Relaxed structures: Mg2BiPO6

In Mg2BiPO6, one P atom in 4 was replaced by Ge or As. All runs used one cell of 40 atoms, in which the atoms and the lattice relaxed.

Ge substituting for P in Mg2BiPO6 (Cmcm), 1 in 4, spin-polarized, relaxed in HSE06:
40
Lattice="7.7812 -0.0147 0 -3.8792 -6.0607 -5.3186 3.8792 6.0607 -5.3186" pbc="T T T"
Bi -0.075 -1.136 -9.36
Mg 2.32 1.088 -9.322
Mg 5.382 1.247 -9.336
O 3.833 1.441 -8.094
O 3.897 -1.657 -8.025
O 1.31 -0.14 -7.993
O 6.41 0.029 -7.992
P 0.027 -3.674 -6.655
O 1.389 -2.993 -6.655
O -1.12 -2.668 -6.655
Mg 2.342 -1.295 -6.655
Mg 5.411 -1.174 -6.655
Bi 7.799 1.057 -6.655
Ge 3.941 2.373 -6.655
O 5.698 2.972 -6.655
O 3.006 3.794 -6.655
O -0.074 -4.566 -5.395
O 2.604 -5.872 -5.313
O 3.897 -1.657 -5.285
O 1.31 -0.14 -5.317
O 6.41 0.029 -5.318
O 7.897 4.588 -5.261
O 5.227 5.965 -5.342
O 3.833 1.441 -5.216
O 6.3 3.013 -4.189
O 8.784 2.558 -4.063
P 7.702 3.633 -4.05
Mg 2.32 1.088 -3.988
Mg 5.382 1.247 -3.974
O 4.905 -3.503 -3.928
P 3.823 -2.428 -3.941
Bi -0.075 -1.136 -3.95
O 2.421 -3.048 -3.803
O 4.018 -1.472 -2.73
O 6.483 0.188 -2.678
O 1.348 -0.096 -2.649
O 3.806 1.495 -2.596
Mg 2.485 -1.139 -1.336
Mg 5.479 -1.002 -1.336
Bi 7.881 1.168 -1.336

Ge substituting for P in Mg2BiPO6 (Cmcm), 1 in 4, spin-polarized, relaxed in PBEsol:
40
Lattice="7.7707 0.0011 0 -3.8862 -6.0362 -5.3294 3.8862 6.0362 -5.3294" pbc="T T T"
Bi -0.08 -1.154 -9.389
Mg 2.312 1.057 -9.339
Mg 5.369 1.273 -9.345
O 3.808 1.43 -8.111
O 3.913 -1.619 -8.028
O 1.314 -0.16 -8.012
O 6.39 0.072 -8.014
P 0.042 -3.66 -6.668
O 1.45 -3.035 -6.668
O -1.071 -2.601 -6.668
Mg 2.335 -1.282 -6.668
Mg 5.414 -1.113 -6.668
Bi 7.782 1.106 -6.668
Ge 4.015 2.375 -6.668
O 5.756 2.878 -6.668
O 3.086 3.833 -6.668
O -0.09 -4.546 -5.398
O 5.242 5.918 -5.356
O 2.574 -5.814 -5.322
O 3.913 -1.619 -5.309
O 1.314 -0.16 -5.324
O 6.39 0.072 -5.322
O 7.904 4.575 -5.277
O 3.808 1.43 -5.226
O 8.713 2.503 -4.062
O 6.234 3.092 -4.147
P 3.802 -2.394 -3.961
Mg 2.312 1.057 -3.998
Mg 5.369 1.273 -3.992
P 7.688 3.642 -4.046
O 4.827 -3.533 -3.945
O 2.348 -2.944 -3.86
Bi -0.08 -1.154 -3.948
O 4.018 -1.461 -2.731
O 1.356 -0.118 -2.652
O 6.46 0.222 -2.686
O 3.796 1.49 -2.61
Mg 2.438 -1.224 -1.339
Mg 5.476 -0.968 -1.339
Bi 7.879 1.193 -1.339

Ge substituting for P in Mg2BiPO6 (Cmcm), 1 in 4, spin-polarized, relaxed in r2SCAN:
40
Lattice="7.7639 -0.019 0 -3.8672 -6.0259 -5.3261 3.8672 6.0259 -5.3261" pbc="T T T"
Bi -0.083 -1.152 -9.374
Mg 2.313 1.062 -9.334
Mg 5.361 1.237 -9.345
O 3.815 1.418 -8.102
O 3.897 -1.643 -8.032
O 1.313 -0.154 -8.006
O 6.388 0.043 -8.005
P 0.04 -3.654 -6.664
O 1.421 -3.002 -6.664
O -1.09 -2.622 -6.664
Mg 2.342 -1.282 -6.664
Mg 5.402 -1.145 -6.664
Bi 7.791 1.072 -6.664
Ge 3.955 2.358 -6.664
O 5.699 2.929 -6.664
O 2.999 3.774 -6.664
O -0.077 -4.542 -5.401
O 2.595 -5.828 -5.321
O 3.897 -1.643 -5.296
O 1.313 -0.154 -5.323
O 6.388 0.043 -5.323
O 7.885 4.565 -5.267
O 5.218 5.913 -5.349
O 3.815 1.418 -5.226
O 6.261 3.02 -4.186
O 8.744 2.519 -4.064
P 7.682 3.617 -4.053
Bi -0.083 -1.152 -3.955
Mg 2.313 1.062 -3.994
Mg 5.361 1.237 -3.983
O 4.877 -3.507 -3.938
P 3.815 -2.409 -3.949
O 2.393 -3.005 -3.816
O 4.018 -1.461 -2.735
O 1.351 -0.113 -2.653
O 6.462 0.198 -2.682
O 3.79 1.484 -2.602
Mg 2.469 -1.163 -1.338
Mg 5.468 -0.983 -1.338
Bi 7.872 1.175 -1.338

As substituting for P in Mg2BiPO6 (Cmcm), 1 in 4, relaxed in HSE06:
{"group": "Imm2", "cell": {"a": 7.839, "b": 10.616, "c": 12.068}, "sites": [["As", "2b", 0, 0.5, 0.3036], ["Bi", "2a", 0, 0, 0.9049], ["Bi", "2b", 0, 0.5, 0.9042], ["Bi", "4d", 0, 0.2493, 0.0931], ["Mg", "4c", 0.1924, 0, 0.5929], ["Mg", "4c", 0.1958, 0.5, 0.5977], ["Mg", "8e", 0.1977, 0.247, 0.403], ["O", "4c", 0.1607, 0, 0.23], ["O", "4c", 0.1772, 0.5, 0.229], ["O", "4d", 0, 0.1193, 0.375], ["O", "4d", 0, 0.1312, 0.6233], ["O", "4d", 0, 0.3695, 0.3836], ["O", "4d", 0, 0.3721, 0.6271], ["O", "8e", 0.1605, 0.2497, 0.7696], ["O", "8e", 0.1696, 0.3755, 0.999], ["O", "8e", 0.1702, 0.1251, 0.9999], ["P", "2a", 0, 0, 0.3006], ["P", "4d", 0, 0.2504, 0.6987]]}

As substituting for P in Mg2BiPO6 (Cmcm), 1 in 4, relaxed in PBEsol:
{"group": "Imm2", "cell": {"a": 7.853, "b": 10.632, "c": 12.002}, "sites": [["As", "2a", 0, 0, 0.6955], ["Bi", "2a", 0, 0, 0.0978], ["Bi", "2b", 0, 0.5, 0.0976], ["Bi", "4d", 0, 0.251, 0.9048], ["Mg", "4c", 0.1921, 0.5, 0.4081], ["Mg", "4c", 0.1955, 0, 0.4034], ["Mg", "8e", 0.1976, 0.253, 0.5963], ["O", "4c", 0.1622, 0.5, 0.7693], ["O", "4c", 0.1806, 0, 0.7691], ["O", "4d", 0, 0.1271, 0.3747], ["O", "4d", 0, 0.1312, 0.6142], ["O", "4d", 0, 0.3694, 0.3786], ["O", "4d", 0, 0.3801, 0.6232], ["O", "8e", 0.1621, 0.2502, 0.2313], ["O", "8e", 0.1702, 0.1244, 0.0008], ["O", "8e", 0.171, 0.3749, 0.0004], ["P", "2b", 0, 0.5, 0.6985], ["P", "4d", 0, 0.2495, 0.3023]]}

As substituting for P in Mg2BiPO6 (Cmcm), 1 in 4, relaxed in r2SCAN:
{"group": "Imm2", "cell": {"a": 7.829, "b": 10.63, "c": 12.008}, "sites": [["As", "2a", 0, 0, 0.6961], ["Bi", "2a", 0, 0, 0.0975], ["Bi", "2b", 0, 0.5, 0.097], ["Bi", "4d", 0, 0.2508, 0.9051], ["Mg", "4c", 0.1919, 0.5, 0.4081], ["Mg", "4c", 0.1953, 0, 0.4032], ["Mg", "8e", 0.1973, 0.253, 0.5962], ["O", "4c", 0.1615, 0.5, 0.7698], ["O", "4c", 0.1788, 0, 0.7705], ["O", "4d", 0, 0.1277, 0.3737], ["O", "4d", 0, 0.1306, 0.6155], ["O", "4d", 0, 0.3689, 0.3777], ["O", "4d", 0, 0.3806, 0.624], ["O", "8e", 0.1614, 0.2503, 0.2306], ["O", "8e", 0.1703, 0.1245, 0.0009], ["O", "8e", 0.1711, 0.3749, 0.0002], ["P", "2b", 0, 0.5, 0.6989], ["P", "4d", 0, 0.2496, 0.3018]]}
